Relaxed structures: BaCaMg4P4

Biaxial strain was applied to BaCaMg4P4 in the (100) plane. Positive strain is tensile. Indices refer to the conventional cell of the ordered crystal (P2/m). On the hexagonal axes of the simpler crystal in which Ca and Ba aren't told apart, (100) is of the type {0001}. The atoms and the rest of the lattice relaxed, so that the only stress is the imposed one.

BaCaMg4P4 (P2/m), relaxed in r2SCAN (VASP):
{"group": "P2/m", "cell": {"a": 7.305, "b": 4.296, "c": 7.455, "beta": 90.28}, "sites": [["Ba", "1a", 0, 0, 0], ["Ca", "1f", 0, 0.5, 0.5], ["Mg", "2m", 0.3763, 0, 0.3352], ["Mg", "2n", 0.3684, 0.5, 0.8295], ["P", "2m", 0.2588, 0, 0.6579], ["P", "2n", 0.2761, 0.5, 0.1724]]}

BaCaMg4P4 (P2/m), +1% biaxial strain in the (100) plane, relaxed in r2SCAN (VASP):
{"group": "P2/m", "cell": {"a": 7.266, "b": 4.339, "c": 7.53, "beta": 90.25}, "sites": [["Ba", "1a", 0, 0, 0], ["Ca", "1f", 0, 0.5, 0.5], ["Mg", "2m", 0.3755, 0, 0.3355], ["Mg", "2n", 0.3682, 0.5, 0.8293], ["P", "2m", 0.2589, 0, 0.658], ["P", "2n", 0.2753, 0.5, 0.1727]]}

BaCaMg4P4 (P2/m), +1% biaxial strain in the (100) plane, relaxed in PBEsol (VASP):
{"group": "P2/m", "cell": {"a": 7.172, "b": 4.323, "c": 7.497, "beta": 90.25}, "sites": [["Ba", "1a", 0, 0, 0], ["Ca", "1f", 0, 0.5, 0.5], ["Mg", "2m", 0.3743, 0, 0.3352], ["Mg", "2n", 0.3661, 0.5, 0.8294], ["P", "2m", 0.2545, 0, 0.658], ["P", "2n", 0.2711, 0.5, 0.1726]]}

BaCaMg4P4 (P2/m), +2% biaxial strain in the (100) plane, relaxed in r2SCAN (VASP):
{"group": "P2/m", "cell": {"a": 7.226, "b": 4.381, "c": 7.604, "beta": 90.24}, "sites": [["Ba", "1a", 0, 0, 0], ["Ca", "1f", 0, 0.5, 0.5], ["Mg", "2m", 0.3747, 0, 0.3358], ["Mg", "2n", 0.368, 0.5, 0.8289], ["P", "2m", 0.2588, 0, 0.6581], ["P", "2n", 0.2745, 0.5, 0.173]]}

BaCaMg4P4 (P2/m), +2% biaxial strain in the (100) plane, relaxed in PBEsol (VASP):
{"group": "P2/m", "cell": {"a": 7.127, "b": 4.366, "c": 7.571, "beta": 90.23}, "sites": [["Ba", "1a", 0, 0, 0], ["Ca", "1f", 0, 0.5, 0.5], ["Mg", "2m", 0.3732, 0, 0.3356], ["Mg", "2n", 0.3658, 0.5, 0.8291], ["P", "2m", 0.2544, 0, 0.6582], ["P", "2n", 0.2702, 0.5, 0.1728]]}

BaCaMg4P4 (P2/m), +3% biaxial strain in the (100) plane, relaxed in r2SCAN (VASP):
{"group": "P2/m", "cell": {"a": 7.185, "b": 4.424, "c": 7.679, "beta": 90.22}, "sites": [["Ba", "1a", 0, 0, 0], ["Ca", "1f", 0, 0.5, 0.5], ["Mg", "2m", 0.3738, 0, 0.3362], ["Mg", "2n", 0.3679, 0.5, 0.8285], ["P", "2m", 0.2586, 0, 0.6581], ["P", "2n", 0.2736, 0.5, 0.1734]]}

BaCaMg4P4 (P2/m), +3% biaxial strain in the (100) plane, relaxed in PBEsol (VASP):
{"group": "P2/m", "cell": {"a": 7.082, "b": 4.409, "c": 7.645, "beta": 90.21}, "sites": [["Ba", "1a", 0, 0, 0], ["Ca", "1f", 0, 0.5, 0.5], ["Mg", "2m", 0.372, 0, 0.3359], ["Mg", "2n", 0.3654, 0.5, 0.8287], ["P", "2m", 0.2542, 0, 0.6583], ["P", "2n", 0.2692, 0.5, 0.1731]]}

BaCaMg4P4 (P2/m), +3% biaxial strain in the (100) plane, other dimensions held, relaxed in r2SCAN (VASP):
{"group": "P2/m", "cell": {"a": 7.306, "b": 4.424, "c": 7.679, "beta": 90.29}, "sites": [["Ba", "1a", 0, 0, 0], ["Ca", "1f", 0, 0.5, 0.5], ["Mg", "2m", 0.3748, 0, 0.336], ["Mg", "2n", 0.3691, 0.5, 0.8287], ["P", "2m", 0.2603, 0, 0.6583], ["P", "2n", 0.2755, 0.5, 0.1728]]}

BaCaMg4P4 (P2/m), +3% biaxial strain in the (100) plane, other dimensions held, relaxed in PBEsol (VASP):
{"group": "P2/m", "cell": {"a": 7.217, "b": 4.409, "c": 7.645, "beta": 90.27}, "sites": [["Ba", "1a", 0, 0, 0], ["Ca", "1f", 0, 0.5, 0.5], ["Mg", "2m", 0.3733, 0, 0.3357], ["Mg", "2n", 0.367, 0.5, 0.8289], ["P", "2m", 0.2561, 0, 0.6585], ["P", "2n", 0.2713, 0.5, 0.1725]]}
